Relaxed structures: K3Sb

In K3Sb, every Sb atom was replaced by As or Bi. Each began in the structure of K3Sb, and the atoms and the lattice relaxed within its symmetry.

K3Sb (P63/mmc), relaxed in PBEsol (VASP):
{"group": "P6_3/mmc", "cell": {"a": 6.02, "c": 10.687}, "sites": [["K", "2b", 0, 0, 0.25], ["K", "4f", "1/3", "2/3", 0.5817], ["Sb", "2c", "1/3", "2/3", 0.25]]}

K3Sb (P63/mmc), relaxed in LDA (ABINIT):
{"group": "P6_3/mmc", "cell": {"a": 5.882, "c": 10.422}, "sites": [["K", "2b", 0, 0, 0.25], ["K", "4f", "1/3", "2/3", 0.5829], ["Sb", "2c", "1/3", "2/3", 0.25]]}

K3As (P63/mmc), relaxed in PBEsol (VASP):
{"group": "P6_3/mmc", "cell": {"a": 5.755, "c": 10.194}, "sites": [["As", "2c", "1/3", "2/3", 0.25], ["K", "2b", 0, 0, 0.25], ["K", "4f", "1/3", "2/3", 0.5798]]}

K3Bi (P63/mmc), relaxed in PBEsol (VASP):
{"group": "P6_3/mmc", "cell": {"a": 6.122, "c": 10.875}, "sites": [["Bi", "2c", "1/3", "2/3", 0.25], ["K", "2b", 0, 0, 0.25], ["K", "4f", "1/3", "2/3", 0.5814]]}

K3Bi (P63/mmc), held on the lattice of K3Sb, relaxed in PBEsol (VASP):
{"group": "P6_3/mmc", "cell": {"a": 6.021, "c": 10.681}, "sites": [["Bi", "2c", "1/3", "2/3", 0.25], ["K", "2b", 0, 0, 0.25], ["K", "4f", "1/3", "2/3", 0.5822]]}

K3Bi (P63/mmc), held on the lattice of K3Sb, relaxed in LDA (ABINIT):
{"group": "P6_3/mmc", "cell": {"a": 5.882, "c": 10.422}, "sites": [["Bi", "2c", "1/3", "2/3", 0.25], ["K", "2b", 0, 0, 0.25], ["K", "4f", "1/3", "2/3", 0.5834]]}
